Computed properties of KLiSe (P-6m2)

KLiSe was built from KLiS (P-6m2) by replacing S by Se.

Method
r2SCAN: meta-GGA DFT (VASP), gave the structure
G0W0@HSE06: many-body GW (VASP), at the r2SCAN geometry

Computing times, on virtual CPUs of a shared Intel Xeon server
Method | k-points | One run
r2SCAN (VASP) | 8×8×7 | not given
r2SCAN+D3(BJ) (GPAW) | 8×8×7 | 56 s on 2 CPUs
TASK (GPAW) | 8×8×7 | 42 s on 2 CPUs
HSE06 (VASP) | 5×5×4 | not given
DSH (VASP) | 5×5×4 | not given
G0W0@HSE06 (VASP) | 5×5×4 | not given
QSGW (VASP) | 3×3×3 | not given
RPA@r2SCAN (VASP) | n/a | not given
G0W0+BSE (VASP) | 9×9×7 | not given
One run is the wall time to compute the 3-atom cell from scratch, at fixed geometry with those k-points, plus any analysis of its bands, orbitals and charges, which differs between methods. One run of DSH (VASP) leaves out the run for its permittivity. The time of a method with +BSE in its name includes its semilocal bands and screening, but not the run whose gap it borrows. The RPA's time for a cell covers about twenty starts of its program, on the primitive cell and several k-meshes, which count as one run.

The G0W0@HSE06 gap is rough, as its basis and k-mesh aren't fully converged. A mobility here is the drift mobility that phonons alone allow, with no impurities, defects or alloy disorder; a Hall mobility can be 0.6 to 2 times that. It is from the Boltzmann equation at the r2SCAN geometry, with bands fitted to a separate HSE06 run and spin–orbit coupling added. The phonons and couplings are PBEsol's, as the program for them takes no meta-GGA. The phonons are adjusted to match the speeds of sound and zone-centre vibrations of r2SCAN (VASP), and PBEsol's permittivity is lowered by a rule tuned to measured ones. In tests with r2SCAN the mobility was 0.7 to 1.2 times the highest measured one for the purest crystals (Si, Ge, GaAs and InP). Across 33 crystals this ratio was typically 1.3, as it was with PBEsol, and between 0.8 and 5 in four cases out of five. A change of under about 10% can be numerical.

Structure
data_KLiSe
_symmetry_space_group_name_H-M 'P-6m2'
_symmetry_Int_Tables_number 187
_cell_length_a 4.344
_cell_length_b 4.344
_cell_length_c 4.762
_cell_angle_alpha 90
_cell_angle_beta 90
_cell_angle_gamma 120
loop_
_atom_site_label
_atom_site_fract_x
_atom_site_fract_y
_atom_site_fract_z
Li1 0.3333 0.6667 0.5
Se1 0.6667 0.3333 0.5
K1 0 0 0

Properties
Property | r2SCAN | G0W0@HSE06
Band gap (eV) | 2.71 | 4.18
Formation energy (eV/atom) | −1.348 | n/a
Volume per atom (Å³) | 25.94 | n/a
Electron mobility at 300 K (mean over directions), in cm²/(V s) | 67.0 | n/a

In r2SCAN the gap is indirect; the valence edge is mainly Se p; the conduction edge is mainly Se s and K s. QSGW tends to overestimate gaps. The self-consistent QSGW in the program VASP gives a band gap of 4.52 eV. Excitons were added by the Bethe-Salpeter equation (G0W0+BSE, in VASP), on r2SCAN bands moved rigidly to the gap of G0W0@HSE06. The equation's k-mesh and limited bands can put its refractive index 5% off, or 10% near the absorption edge. Too narrow a borrowed gap puts the excitons too low by as much, and an index too high. In G0W0+BSE, the mean refractive index at 589 nm is 2.05.

Experiment
A sample of this composition has been made, with a cell that fits P4/nmm (Hippler et al., 1989).

Stability
At 0 K, r2SCAN finds no imaginary vibration at the zone centre. The RPA's numerical error is about 5 meV per atom in a crystal with a clear gap and 15 in one without, or at times three times that, so it doesn't resolve smaller differences. In RPA@r2SCAN (VASP), at the r2SCAN geometry, this crystal's formation energy from the elements is −1.352 eV/atom.